CsCuBr3 (I4/mmm)

The starting structure is a calculated one from the Alexandria database (agm002146377).

The geometry is from HSE06 (VASP, 500 eV cutoff) under symmetry constraints. Values from r2SCAN (VASP), the machine-learned potential MACE-MPA-0 and PBEsol (VASP) follow a separate relaxation.

Computing times, on virtual CPUs of a shared Intel Xeon server
Method | k-points | One run
HSE06 (VASP) | 2×2×2 | not given
PBEsol (VASP) | 5×5×5 | not given
r2SCAN (VASP) | 5×5×5 | not given
r2SCAN0 (VASP) | 3×3×3 | not given
MACE-MPA-0 | n/a | under 1 s on 1 CPU
PBEsol+DMFT (w2dynamics) | 6×6×6 | 20 min on 8 CPUs
One run is the wall time to compute the 10-atom cell from scratch, at fixed geometry with those k-points, plus any analysis of its bands, orbitals and charges, which differs between methods. Semilocal runs correct the energies, forces and stresses of HSE06 (VASP) for a coarse k-mesh, and a single run's time leaves them out. DMFT's k-points and times are for primitive cells, which can have fewer atoms, and one run covers its bands and all the iterations of its loop.

The formation energy's elemental references include the Br2 molecule. The HSE06 k-mesh is coarse, which can put its gap about 0.05 eV off.

Property | Method and value
Band gap (eV) | HSE06 gives 0.73, r2SCAN gives 0.18, PBEsol gives 0.13
Formation energy (eV/atom) | HSE06 gives −1.083, r2SCAN gives −1.224, MACE-MPA-0 gives −1.087, PBEsol gives −1.080
Volume per atom (Å³) | HSE06 gives 33.13, r2SCAN gives 30.93, MACE-MPA-0 gives 33.05, PBEsol gives 29.15

Dynamical mean-field theory (PBEsol+DMFT in w2dynamics; U = 9.4 eV and J = 0.98 eV on Cu d; a static U of 3 eV on Br p) describes the paramagnet at 600 K. Such results depend on U and J, and a gap is typically 0.6 eV off. The paramagnet is an insulator, whose states are 2% Cu d just below the gap and 13% just above. It has a gap of about 0.5 eV and no large unscreened d moment.

At 0 K, MACE-MPA-0 finds it unstable against strain.

data_CsCuBr3
_symmetry_space_group_name_H-M 'I4/mmm'
_symmetry_Int_Tables_number 139
_cell_length_a 7.606
_cell_length_b 7.606
_cell_length_c 11.452
_cell_angle_alpha 90
_cell_angle_beta 90
_cell_angle_gamma 90
loop_
_atom_site_label
_atom_site_fract_x
_atom_site_fract_y
_atom_site_fract_z
Cu1 0 0 0
Cu2 0 0 0.5
Br1 0 0 0.1998
Br2 0.2812 0.2812 0
Cs1 0 0.5 0.25